Relaxed structures: BaCa2Au2

In BaCa2Au2, one Ba atom in 6 was replaced by Rb, Sr or La. All runs used one cell of 30 atoms, in which the atoms and the lattice relaxed.

BaCa2Au2 (Cmc21), relaxed in PBEsol:
{"group": "Cmc2_1", "cell": {"a": 4.351, "b": 14.601, "c": 9.504}, "sites": [["Au", "4a", 0, 0.2543, 0.6757], ["Au", "4a", 0, 0.4492, 0.8354], ["Ba", "4a", 0, 0.0952, 0.0046], ["Ca", "4a", 0, 0.1846, 0.3748], ["Ca", "4a", 0, 0.3876, 0.1493]]}

BaCa2Au2 (Cmc21), relaxed in HSE06:
{"group": "Cmc2_1", "cell": {"a": 4.432, "b": 14.917, "c": 9.906}, "sites": [["Au", "4a", 0, 0.2515, 0.6714], ["Au", "4a", 0, 0.4562, 0.8491], ["Ba", "4a", 0, 0.1008, 0.9996], ["Ca", "4a", 0, 0.1801, 0.3707], ["Ca", "4a", 0, 0.389, 0.149]]}

Rb substituting for Ba in BaCa2Au2 (Cmc21), 1 in 6, relaxed in r2SCAN:
30
Lattice="0 0.0153 9.6371 6.6339 7.44 0.0122 -6.6339 7.44 0.0122" pbc="T T T"
Ba -0.048 1.522 0.044
Ba -2.163 8.962 0.056
Ca -0.03 5.822 1.36
Ca 4.452 5.822 1.36
Ca -4.423 5.887 1.565
Au 2.211 3.832 1.669
Au -2.184 3.836 1.782
Au -0.028 11.276 1.794
Au -0.095 8.133 3.31
Au 4.518 8.133 3.31
Au -4.423 8.134 3.501
Ca 2.211 10.049 3.465
Ca 0.055 2.743 3.621
Ca -2.266 10.183 3.633
Ba 2.211 6.004 4.755
Ba -2.201 5.95 4.868
Ba -0.011 13.39 4.88
Ca -4.423 9.12 6.346
Ca 0.002 9.073 6.253
Ca 4.421 9.073 6.253
Au 2.211 11.118 6.348
Au -0.046 3.732 6.588
Au -2.165 11.172 6.6
Au -0.159 6.561 7.92
Au 4.581 6.561 7.92
Au -4.423 6.897 8.348
Ca -2.397 4.708 8.439
Ca 2.211 4.773 8.356
Ca 0.186 12.147 8.451
Rb 2.211 8.812 9.614

Rb substituting for Ba in BaCa2Au2 (Cmc21), 1 in 6, relaxed in PBEsol:
30
Lattice="0 0.0335 9.4473 6.5723 7.3314 0.0262 -6.5723 7.3314 0.0262" pbc="T T T"
Ba -0.026 1.442 0.07
Ba -2.165 8.774 0.096
Ca -0.004 5.721 1.357
Ca 4.385 5.721 1.357
Ca -4.382 5.788 1.523
Au 2.191 3.662 1.678
Au -2.162 3.756 1.771
Au -0.029 11.087 1.797
Au -0.084 8.053 3.229
Au 4.466 8.053 3.229
Au -4.382 8.16 3.258
Ca 2.191 9.952 3.457
Ca 0.004 2.761 3.587
Ca -2.195 10.092 3.614
Ba 2.191 5.943 4.727
Ba -2.197 5.934 4.787
Ba 0.006 13.265 4.814
Ca -4.382 9.015 6.192
Ca 0.021 8.964 6.167
Ca 4.361 8.964 6.167
Au 2.191 11.053 6.266
Au -0.048 3.715 6.476
Au -2.143 11.046 6.502
Au -0.143 6.444 7.741
Au 4.525 6.444 7.741
Au -4.382 6.731 8.065
Ca 2.191 4.66 8.244
Ca -2.347 4.611 8.307
Ca 0.157 11.943 8.334
Rb 2.191 8.684 9.475

Rb substituting for Ba in BaCa2Au2 (Cmc21), 1 in 6, relaxed in HSE06:
30
Lattice="0 0.0135 9.7887 6.7006 7.4972 0.011 -6.7006 7.4972 0.011" pbc="T T T"
Ba -0.057 1.532 0.036
Ba -2.176 9.029 0.047
Ca -0.027 5.85 1.388
Ca 4.494 5.85 1.388
Ca -4.467 5.931 1.594
Au 2.234 3.821 1.676
Au -2.201 3.829 1.805
Au -0.032 11.326 1.816
Au -0.1 8.204 3.351
Au 4.567 8.204 3.351
Ca 2.234 10.135 3.532
Au -4.467 8.176 3.59
Ca 0.071 2.766 3.686
Ca -2.305 10.263 3.697
Ba -2.216 5.997 4.941
Ba 2.234 6.067 4.85
Ba -0.018 13.494 4.952
Ca -0.003 9.161 6.343
Ca 4.47 9.161 6.343
Au 2.234 11.237 6.435
Ca -4.467 9.189 6.457
Au -0.044 3.802 6.688
Au -2.19 11.299 6.699
Au -0.159 6.591 8.004
Au 4.626 6.591 8.004
Ca 2.234 4.792 8.503
Au -4.467 6.965 8.508
Ca -2.429 4.743 8.579
Ca 0.196 12.241 8.59
Rb 2.234 8.869 9.752

Sr substituting for Ba in BaCa2Au2 (Cmc21), 1 in 6, relaxed in r2SCAN:
30
Lattice="0 -0.0023 9.7842 6.5588 7.3712 -0.0017 -6.5588 7.3712 -0.0017" pbc="T T T"
Ca -4.373 5.725 1.421
Ca 0.027 5.766 1.467
Ca 4.345 5.766 1.467
Au -2.196 3.679 1.641
Au 0.01 11.051 1.639
Au 2.186 3.671 1.698
Au -4.373 8.035 3.363
Au 0.004 7.979 3.476
Au 4.369 7.979 3.476
Ca -0.032 2.64 3.611
Ca -2.154 10.011 3.609
Ca 2.186 9.988 3.574
Ba 2.186 5.847 4.911
Ba -2.205 5.866 4.871
Ba 0.019 13.237 4.869
Ca -4.373 8.993 6.324
Ca 0.022 8.991 6.371
Ca 4.351 8.991 6.371
Au 0 3.661 6.563
Au -2.186 11.033 6.561
Au 2.186 11.07 6.583
Au -4.373 6.7 8.259
Au 0.052 6.792 8.392
Au 4.32 6.792 8.392
Ca -2.148 4.735 8.499
Ca 2.186 4.734 8.519
Ca -0.038 12.106 8.497
Sr 2.186 8.912 9.737
Ba -0.005 1.489 9.781
Ba -2.181 8.86 9.779

Sr substituting for Ba in BaCa2Au2 (Cmc21), 1 in 6, relaxed in PBEsol:
30
Lattice="0 0.0007 9.5207 6.5006 7.2766 0.0005 -6.5006 7.2766 0.0005" pbc="T T T"
Ba -0.011 1.383 0.046
Ba -2.156 8.659 0.046
Sr 2.167 8.661 0.035
Ca -4.334 5.626 1.413
Ca 0.007 5.645 1.422
Ca 4.326 5.645 1.422
Au -2.183 3.538 1.637
Au 0.016 10.814 1.637
Au 2.167 3.56 1.676
Au -4.334 8.02 3.185
Au 0.005 8.001 3.209
Au 4.329 8.001 3.209
Ca 2.167 9.955 3.547
Ca -0.019 2.686 3.569
Ca -2.148 9.963 3.57
Ba -2.17 5.894 4.804
Ba 2.167 5.883 4.8
Ba 0.003 13.171 4.804
Ca -4.334 8.924 6.177
Ca 0.022 8.912 6.199
Ca 4.312 8.912 6.199
Au -0.006 3.708 6.424
Au -2.161 10.984 6.424
Au 2.167 11.006 6.414
Au -4.334 6.541 7.945
Au 0.022 6.579 8.011
Au 4.312 6.579 8.011
Ca -2.163 4.588 8.326
Ca 2.167 4.604 8.333
Ca -0.004 11.865 8.327

Sr substituting for Ba in BaCa2Au2 (Cmc21), 1 in 6, relaxed in HSE06:
30
Lattice="0 0.0098 9.9333 6.6156 7.4306 0.0074 -6.6156 7.4306 0.0074" pbc="T T T"
Ca -4.41 5.769 1.439
Ca 0.042 5.801 1.506
Ca 4.369 5.801 1.506
Au 2.205 3.632 1.728
Au -2.215 3.69 1.658
Au 0.01 11.12 1.665
Au -4.41 8.138 3.375
Au 0.023 8.037 3.55
Au 4.388 8.037 3.55
Ca -0.057 2.671 3.677
Ca -2.149 10.101 3.684
Ca 2.205 10.095 3.656
Ba -2.226 5.94 4.944
Ba 2.205 5.895 5.009
Ba 0.021 13.371 4.951
Ca -4.41 9.083 6.418
Ca 0.038 9.081 6.488
Ca 4.372 9.081 6.488
Au -0.005 3.72 6.655
Au -2.201 11.15 6.663
Au 2.205 11.231 6.696
Au -4.41 6.743 8.356
Au 0.071 6.865 8.547
Au 4.339 6.865 8.547
Ca -2.148 4.781 8.641
Ca -0.058 12.212 8.649
Ca 2.205 4.756 8.669
Ba -0.007 1.494 9.926
Ba -2.198 8.924 9.933
Sr 2.205 9.001 9.921

La substituting for Ba in BaCa2Au2 (Cmc21), 1 in 6, relaxed in r2SCAN:
30
Lattice="0 0.0009 9.7956 6.4732 7.3889 0.0019 -6.4732 7.3889 0.0019" pbc="T T T"
La 2.158 8.995 0.273
Ca -4.315 5.751 1.307
Au -2.2 3.668 1.525
Ca 0.109 5.739 1.544
Ca 4.206 5.739 1.544
Au 0.043 11.057 1.527
Au 2.158 3.495 1.749
Au -4.315 8.141 3.185
Au 0.263 7.992 3.483
Au 4.052 7.992 3.483
Ca -0.194 2.56 3.583
Ca -1.963 9.949 3.585
Ca 2.158 10.238 3.671
Ba -2.139 5.978 4.84
Ba -0.019 13.367 4.842
Ba 2.158 5.756 5.071
Ca -4.315 8.974 6.245
Au -0.028 3.567 6.523
Ca 0.168 9.024 6.452
Ca 4.148 9.024 6.452
Au -2.13 10.955 6.525
Au 2.158 11.325 6.6
Au -4.315 6.606 8.075
Ca -1.951 4.83 8.468
Ca -0.207 12.219 8.47
Ca 2.158 4.583 8.578
Au 0.352 6.937 8.579
Au 3.963 6.937 8.579
Ba -0.036 1.445 9.735
Ba -2.122 8.834 9.737

La substituting for Ba in BaCa2Au2 (Cmc21), 1 in 6, relaxed in PBEsol:
30
Lattice="0 0.0654 9.6144 6.2898 7.4008 0.0506 -6.2898 7.4008 0.0506" pbc="T T T"
Ba -0.085 1.334 0.025
Ba -2.012 8.735 0.076
La 2.097 8.972 0.517
Ca -4.193 5.744 1.307
Au -2.113 3.66 1.527
Ca 0.168 5.713 1.562
Ca 4.025 5.713 1.562
Au 0.017 11.061 1.578
Au 2.097 3.394 1.693
Au -4.193 8.142 3.133
Au 0.377 8.127 3.269
Au 3.816 8.127 3.269
Ca -0.178 2.609 3.553
Ca -1.919 10.01 3.603
Ca 2.097 10.442 3.748
Ba -2.039 6.087 4.782
Ba -0.057 13.488 4.833
Ba 2.097 5.897 5.111
Ca -4.193 9.01 6.202
Au -0.026 3.646 6.381
Ca 0.179 9.121 6.433
Ca 4.014 9.121 6.433
Au -2.071 11.046 6.431
Au 2.097 11.483 6.573
Au -4.193 6.652 7.964
Ca -1.829 4.903 8.347
Ca 2.097 4.449 8.449
Au 0.54 6.966 8.424
Au 3.654 6.966 8.424
Ca -0.267 12.303 8.398

La substituting for Ba in BaCa2Au2 (Cmc21), 1 in 6, relaxed in HSE06 (doubtful: this method may have relaxed the cell to another structure than the given one):
30
Lattice="0 0.0295 10.1662 6.5542 7.3624 0.0236 -6.5542 7.3624 0.0236" pbc="T T T"
Ca -4.369 5.728 1.391
Au -2.186 3.663 1.53
Ca 0.168 5.865 1.618
Ca 4.202 5.865 1.618
Au 0.001 11.026 1.553
Au 2.185 3.526 1.723
Au -4.369 7.986 3.469
Ca 2.185 9.787 3.503
Ca -0.088 2.563 3.687
Ca -2.096 9.925 3.711
Au 0.011 7.811 3.906
Au 4.359 7.811 3.906
Ba -2.256 5.747 5.04
Ba 0.072 13.11 5.063
Ba 2.185 5.724 5.275
Ca -4.369 8.894 6.522
Ca 0.097 9.018 6.683
Ca 4.273 9.018 6.683
Au 0.013 3.615 6.758
Au -2.198 10.977 6.782
Au 2.185 11.202 7.331
Au -4.369 6.593 8.478
Ca -1.865 4.948 8.831
Ca 2.185 4.675 8.886
Ca -0.32 12.311 8.855
Au 0.385 7.073 8.975
Au 3.984 7.073 8.975
La 2.185 9.38 9.969
Ba -0.006 1.544 10.067
Ba -2.179 8.907 10.091
